Relaxed structures: MoZnInF6

One point defect at a time was put into MoZnInF6: F vacancy; Mo interstitial; Cu interstitial. The perfect cell has 27 atoms. Its lattice was held, and the atoms relaxed.

MoZnInF6 (P312), spin-polarized, relaxed in PBEsol:
{"group": "P312", "cell": {"a": 5.498, "c": 5.798}, "sites": [["F", "6l", 0.333, 0.033, 0.1852], ["In", "1d", "1/3", "2/3", 0.5], ["Mo", "1e", "2/3", "1/3", 0], ["Zn", "1a", 0, 0, 0]]}

A neutral F vacancy in MoZnInF6 (P312), 27-atom cell, spin-polarized, relaxed in PBEsol:
26
Lattice="5.4982 0 5.7981 -2.7491 4.7616 5.7981 -2.7491 -4.7616 5.7981" pbc="T T T"
F -1.747 -3.326 4.723
F 3.782 0.171 4.712
F 1.02 1.367 4.708
F 0.655 -1.677 4.789
F -1.764 0.117 4.789
F -1.936 3.181 4.799
Zn 0.015 -0.092 5.804
Mo -2.716 1.59 5.847
Mo 2.746 1.562 5.792
F -0.916 1.458 6.848
F 1.762 0.112 6.859
F -0.754 -1.671 6.952
In -0.215 3.774 8.001
In -2.727 -1.6 8.695
In 2.764 -1.562 8.707
F 0.735 -1.592 10.541
F -1.768 0.1 10.583
F 1.035 1.448 10.616
Zn -5.48 0.026 11.565
Zn 0.029 0.014 11.586
Mo -2.818 1.446 11.714
F 1.751 -3.341 12.668
F -0.784 -1.603 12.657
F 1.764 0.157 12.709
F 2.13 3.228 12.727
F -1.052 1.317 12.764

A neutral F vacancy in MoZnInF6 (P312), 27-atom cell, spin-polarized, relaxed in r2SCAN:
26
Lattice="5.4894 0 5.8857 -2.7447 4.7539 5.8857 -2.7447 -4.7539 5.8857" pbc="T T T"
F 3.712 0.18 4.734
F 0.627 -1.642 4.842
F 0.968 1.4 4.816
F -1.744 -3.375 4.879
F -1.755 0.106 4.864
F -1.939 3.198 4.864
Zn 0.009 -0.1 5.894
Mo -2.708 1.587 5.917
Mo 2.713 1.571 5.884
F -0.914 1.444 6.947
F 1.75 0.102 6.957
F -0.719 -1.645 7.08
In -0.192 3.737 8.167
In -2.695 -1.578 8.831
In 2.779 -1.559 8.845
F 0.722 -1.58 10.708
F 1.039 1.438 10.749
F -1.742 0.066 10.781
Zn 0.046 0.018 11.76
Mo -2.771 1.439 11.934
F 1.745 -3.368 12.824
F -0.762 -1.584 12.881
F 1.768 0.145 12.874
F -0.96 1.35 12.938
F 2.103 3.241 12.87
Zn -0.074 0.004 17.553

A neutral Mo interstitial in MoZnInF6 (P312), 27-atom cell, spin-polarized, relaxed in PBEsol:
28
Lattice="5.4982 0 5.7981 -2.7491 4.7616 5.7981 -2.7491 -4.7616 5.7981" pbc="T T T"
Mo 0.224 0.803 2.017
F 0.665 -1.679 4.51
F -1.645 0.288 4.505
F 1.174 1.307 4.484
F 3.561 0.058 4.586
F -2.096 3.218 4.596
Zn -0.006 -0.032 5.595
Mo 2.722 1.476 5.866
F -0.757 -1.577 6.68
F 1.626 -0.002 6.75
F -0.917 1.466 6.676
F 3.729 1.368 7.692
In 2.828 -1.608 8.592
In 0.048 2.937 8.718
In -2.79 -1.18 8.77
F -4.12 1.316 10.069
F 1.005 1.338 10.514
F -1.635 0.089 10.561
F 0.792 -1.708 10.662
Zn 2.691 -4.521 11.173
Mo -2.667 1.572 11.548
Mo 2.778 1.599 11.511
Zn 0.075 -0.083 11.653
F 1.863 0.095 12.609
F -0.921 1.466 12.62
F -0.783 -1.649 12.654
F 1.932 2.887 12.789
F -3.272 0.399 13.182

A neutral Mo interstitial in MoZnInF6 (P312), 27-atom cell, spin-polarized, relaxed in r2SCAN:
28
Lattice="5.4894 0 5.8857 -2.7447 4.7539 5.8857 -2.7447 -4.7539 5.8857" pbc="T T T"
Mo 0.266 0.816 2.061
F 0.639 -1.671 4.566
F -1.646 0.31 4.564
F 1.153 1.28 4.56
F -2.113 3.212 4.64
F 3.622 0.081 4.747
Zn -0.032 -0.035 5.66
Mo 2.682 1.473 5.98
F -0.783 -1.568 6.732
F 1.582 -0.032 6.838
F -0.914 1.478 6.752
F -0.436 -4.31 7.547
F 3.723 1.342 7.785
In 2.789 -1.632 8.676
In -2.807 -1.104 8.917
In 0.071 2.937 8.851
F -4.059 1.207 10.154
F 0.987 1.306 10.671
F -1.623 0.053 10.754
F 0.806 -1.704 10.897
Zn 2.775 -4.516 11.363
Mo -2.662 1.562 11.712
Mo 2.757 1.602 11.676
Zn 0.073 -0.085 11.848
F 1.844 0.108 12.812
F -0.885 1.513 12.764
F -0.83 -1.623 12.854
F 1.862 2.875 12.961

A neutral Cu interstitial in MoZnInF6 (P312), 27-atom cell, spin-polarized, relaxed in PBEsol:
28
Lattice="5.4982 0 5.7981 -2.7491 4.7616 5.7981 -2.7491 -4.7616 5.7981" pbc="T T T"
Cu 0.952 0.539 2.915
F -1.642 -3.303 4.646
F -2.021 3.122 4.613
F 3.756 0.209 4.708
F -1.672 0.127 4.837
F 0.846 -1.503 4.878
F 0.923 1.615 5.039
Mo -2.713 1.598 5.814
Zn 0.03 0.033 6.004
F -0.681 -1.628 6.92
F 1.826 0.214 6.982
F -1.047 1.435 7.015
In -2.666 -1.666 8.655
In 2.88 -1.522 8.713
In -0.018 3.271 8.771
F 0.773 -1.565 10.542
F -1.629 0.214 10.47
F 1.061 1.446 10.513
Zn 0.066 0.028 11.612
Mo -2.668 1.59 11.566
Mo 0.052 -3.12 11.658
F -3.63 -0.023 12.387
F 1.879 -3.292 12.548
F 2.031 3.235 12.589
F 1.791 0.181 12.711
F -0.96 1.437 12.682
F -0.62 -1.533 12.754
Zn 0.052 -0.005 17.22
